Relaxed structures: NiTeO2

In NiTeO2, one O atom in 16 was replaced by C, N or F. All runs used one cell of 32 atoms, in which the atoms and the lattice relaxed.

NiTeO2 (R-3m), spin-polarized, relaxed in r2SCAN:
{"group": "R-3m", "cell": {"a": 3.146, "c": 18.488}, "sites": [["Ni", "3a", 0, 0, 0], ["O", "6c", 0, 0, 0.3882], ["Te", "3b", 0, 0, 0.5]]}

NiTeO2 (R-3m), spin-polarized, relaxed in PBEsol:
{"group": "R-3m", "cell": {"a": 3.114, "c": 18.455}, "sites": [["Ni", "3a", 0, 0, 0], ["O", "6c", 0, 0, 0.3852], ["Te", "3b", 0, 0, 0.5]]}

C substituting for O in NiTeO2 (R-3m), 1 in 16, spin-polarized, relaxed in r2SCAN:
{"group": "R3m", "cell": {"a": 6.264, "c": 37.136}, "sites": [["C", "3a", 0, 0, 0.1875], ["Ni", "3a", 0, 0, 0], ["Ni", "3a", 0, 0, 0.5003], ["Ni", "9b", 0.1675, 0.3351, 0.3335], ["Ni", "9b", 0.1697, 0.3394, 0.8339], ["O", "3a", 0, 0, 0.3051], ["O", "3a", 0, 0, 0.6947], ["O", "3a", 0, 0, 0.8073], ["O", "9b", 0.0002, 0.5001, 0.3061], ["O", "9b", 0.0022, 0.5011, 0.8067], ["O", "9b", 0.1674, 0.3349, 0.0274], ["O", "9b", 0.168, 0.336, 0.5272], ["Te", "3a", 0, 0, 0.2503], ["Te", "3a", 0, 0, 0.7505], ["Te", "9b", 0.0011, 0.5005, 0.7493], ["Te", "9b", 0.1672, 0.3344, 0.584]]}

C substituting for O in NiTeO2 (R-3m), 1 in 16, spin-polarized, relaxed in PBEsol:
{"group": "R3m", "cell": {"a": 6.207, "c": 37.033}, "sites": [["C", "3a", 0, 0, 0.1885], ["Ni", "3a", 0, 0, 0.0001], ["Ni", "3a", 0, 0, 0.5003], ["Ni", "9b", 0.0005, 0.5002, 0], ["Ni", "9b", 0.1718, 0.3436, 0.834], ["O", "3a", 0, 0, 0.3084], ["O", "3a", 0, 0, 0.6925], ["O", "3a", 0, 0, 0.8071], ["O", "9b", 0.0008, 0.5004, 0.6933], ["O", "9b", 0.0013, 0.5007, 0.8076], ["O", "9b", 0.1671, 0.3343, 0.6405], ["O", "9b", 0.1679, 0.3358, 0.526], ["Te", "3a", 0, 0, 0.2488], ["Te", "3a", 0, 0, 0.7507], ["Te", "9b", 0.0013, 0.5007, 0.7494], ["Te", "9b", 0.167, 0.334, 0.5838]]}

N substituting for O in NiTeO2 (R-3m), 1 in 16, spin-polarized, relaxed in r2SCAN:
{"group": "R3m", "cell": {"a": 6.265, "c": 37.063}, "sites": [["N", "3a", 0, 0, 0.8096], ["Ni", "3a", 0, 0, 0.4999], ["Ni", "3a", 0, 0, 0.9999], ["Ni", "9b", 0.0041, 0.502, 0.4995], ["Ni", "9b", 0.1673, 0.3346, 0.3336], ["O", "3a", 0, 0, 0.1913], ["O", "3a", 0, 0, 0.305], ["O", "3a", 0, 0, 0.6949], ["O", "9b", 0.0002, 0.5001, 0.806], ["O", "9b", 0.0012, 0.5006, 0.3059], ["O", "9b", 0.1668, 0.3336, 0.5271], ["O", "9b", 0.167, 0.334, 0.0272], ["Te", "3a", 0, 0, 0.2501], ["Te", "3a", 0, 0, 0.7518], ["Te", "9b", 0.0002, 0.5001, 0.7494], ["Te", "9b", 0.1668, 0.3337, 0.5838]]}

N substituting for O in NiTeO2 (R-3m), 1 in 16, spin-polarized, relaxed in PBEsol:
{"group": "R3m", "cell": {"a": 6.208, "c": 36.984}, "sites": [["N", "3a", 0, 0, 0.1886], ["Ni", "3a", 0, 0, 0.0001], ["Ni", "3a", 0, 0, 0.5001], ["Ni", "9b", 0.0013, 0.5006, 0.9998], ["Ni", "9b", 0.1703, 0.3407, 0.8338], ["O", "3a", 0, 0, 0.3063], ["O", "3a", 0, 0, 0.6943], ["O", "3a", 0, 0, 0.8102], ["O", "9b", 0.0016, 0.5008, 0.3075], ["O", "9b", 0.0025, 0.5013, 0.1931], ["O", "9b", 0.1675, 0.335, 0.0261], ["O", "9b", 0.1679, 0.3358, 0.1404], ["Te", "3a", 0, 0, 0.2479], ["Te", "3a", 0, 0, 0.7504], ["Te", "9b", 0.0007, 0.5004, 0.2507], ["Te", "9b", 0.1667, 0.3335, 0.0826]]}

F substituting for O in NiTeO2 (R-3m), 1 in 16, spin-polarized, relaxed in r2SCAN:
{"group": "R3m", "cell": {"a": 6.306, "c": 37.273}, "sites": [["F", "3a", 0, 0, 0.1921], ["Ni", "3a", 0, 0, 0.5], ["Ni", "3a", 0, 0, 0], ["Ni", "9b", 0.0098, 0.5049, 0.4983], ["Ni", "9b", 0.1693, 0.3385, 0.3342], ["O", "3a", 0, 0, 0.3075], ["O", "3a", 0, 0, 0.6939], ["O", "3a", 0, 0, 0.8051], ["O", "9b", 0.0002, 0.5001, 0.6943], ["O", "9b", 0.0006, 0.5003, 0.3059], ["O", "9b", 0.0014, 0.5007, 0.8059], ["O", "9b", 0.1678, 0.3356, 0.5271], ["Te", "3a", 0, 0, 0.256], ["Te", "3a", 0, 0, 0.7492], ["Te", "9b", 0.0003, 0.5002, 0.7499], ["Te", "9b", 0.167, 0.334, 0.5832]]}

F substituting for O in NiTeO2 (R-3m), 1 in 16, spin-polarized, relaxed in PBEsol:
{"group": "R3m", "cell": {"a": 6.252, "c": 37.12}, "sites": [["F", "3a", 0, 0, 0.8064], ["Ni", "3a", 0, 0, 0.0001], ["Ni", "3a", 0, 0, 0.5001], ["Ni", "9b", 0.0044, 0.5022, 0.9994], ["Ni", "9b", 0.1718, 0.3437, 0.835], ["O", "3a", 0, 0, 0.1943], ["O", "3a", 0, 0, 0.3078], ["O", "3a", 0, 0, 0.6908], ["O", "9b", 0.0012, 0.5006, 0.6931], ["O", "9b", 0.0028, 0.5014, 0.8078], ["O", "9b", 0.1681, 0.3362, 0.6403], ["O", "9b", 0.1683, 0.3366, 0.526], ["Te", "3a", 0, 0, 0.2513], ["Te", "3a", 0, 0, 0.7436], ["Te", "9b", 0.0011, 0.5006, 0.7503], ["Te", "9b", 0.1673, 0.3346, 0.5833]]}
